Relaxed structures: Ga3AlN4

Films of Ga3AlN4 with (11-20) faces were cut to different thicknesses. Each has the bulk's composition, and bare surfaces. The in-plane lattice was held at the bulk's, and all atoms relaxed.

The (11-20) surface of Ga3AlN4 (P3m1), 4.7 Å film, relaxed in PBEsol (VASP):
24
Lattice="10.2802 0 0 0 5.4798 0 0 0 16.1638" pbc="T T F"
N 0.731 2.706 6.473
N 5.799 2.711 6.453
N 3.213 4.577 6.538
N 8.402 4.604 6.456
Al 2.5 2.918 6.692
Ga 7.619 2.931 6.651
Ga 5.032 4.394 6.659
Ga 10.219 4.371 6.656
Al 2.617 0.023 8.082
N 5.819 0.003 8.082
Ga 7.774 0.019 8.082
Ga 0.069 1.809 8.082
N 3.204 1.831 8.082
Ga 5.173 1.816 8.082
N 8.392 1.84 8.082
N 0.712 5.473 8.082
Al 2.5 2.918 9.471
Ga 7.619 2.931 9.513
Ga 5.032 4.394 9.505
Ga 10.219 4.371 9.508
N 3.213 4.577 9.626
N 0.731 2.706 9.69
N 5.799 2.711 9.711
N 8.402 4.604 9.708

The (11-20) surface of Ga3AlN4 (P3m1), 6.3 Å film, relaxed in PBEsol (VASP):
32
Lattice="10.2802 0 0 0 5.4798 0 0 0 17.7457" pbc="T T F"
N 0.726 2.723 6.477
N 5.8 2.723 6.459
N 8.402 4.585 6.466
N 3.214 4.559 6.565
Al 2.486 2.92 6.749
Ga 7.614 2.924 6.699
Ga 5.027 4.391 6.711
Ga 10.213 4.377 6.711
Al 2.602 0.027 8.033
Ga 7.746 0.022 8.008
Ga 0.048 1.804 8.002
Ga 5.146 1.812 8.009
N 5.799 0.001 8.076
N 3.189 1.832 8.086
N 8.382 1.837 8.07
N 0.706 5.474 8.077
N 0.706 2.734 9.669
N 5.799 2.741 9.67
Al 2.602 2.767 9.713
Ga 7.746 2.762 9.738
Ga 0.048 4.544 9.744
N 3.189 4.571 9.66
Ga 5.146 4.552 9.737
N 8.382 4.577 9.676
Al 2.486 0.18 10.997
Ga 7.614 0.185 11.046
Ga 10.213 1.637 11.035
Ga 5.027 1.651 11.035
N 3.214 1.819 11.181
N 8.402 1.845 11.279
N 0.726 5.463 11.269
N 5.8 5.463 11.287

The (11-20) surface of Ga3AlN4 (P3m1), 7.9 Å film, relaxed in PBEsol (VASP):
40
Lattice="10.2802 0 0 0 5.4798 0 0 0 19.3276" pbc="T T F"
N 0.723 2.718 6.476
N 5.793 2.719 6.455
N 8.397 4.588 6.459
N 3.208 4.558 6.572
Al 2.482 2.916 6.745
Ga 7.607 2.927 6.68
Ga 5.021 4.389 6.695
Ga 10.208 4.373 6.69
Ga 7.749 0.013 8.025
Ga 0.05 1.815 8.027
Ga 5.147 1.82 8.029
N 0.702 0.001 8.063
Al 2.6 0.018 8.058
N 5.799 0.008 8.063
N 3.187 1.823 8.089
N 8.38 1.831 8.058
N 0.694 2.72 9.664
N 5.771 2.727 9.664
Al 2.598 2.755 9.664
Ga 7.731 2.752 9.664
Ga 0.043 4.556 9.664
N 3.167 4.589 9.664
Ga 5.133 4.567 9.664
N 8.367 4.59 9.664
N 3.187 1.823 11.238
N 0.702 0.001 11.264
Al 2.6 0.018 11.269
N 5.799 0.008 11.265
Ga 7.749 0.013 11.302
Ga 0.05 1.815 11.301
Ga 5.147 1.82 11.298
N 8.38 1.831 11.269
Al 2.482 2.916 12.583
Ga 7.607 2.927 12.648
Ga 5.021 4.389 12.632
Ga 10.208 4.373 12.637
N 3.208 4.558 12.756
N 0.723 2.718 12.852
N 5.793 2.719 12.873
N 8.397 4.588 12.869
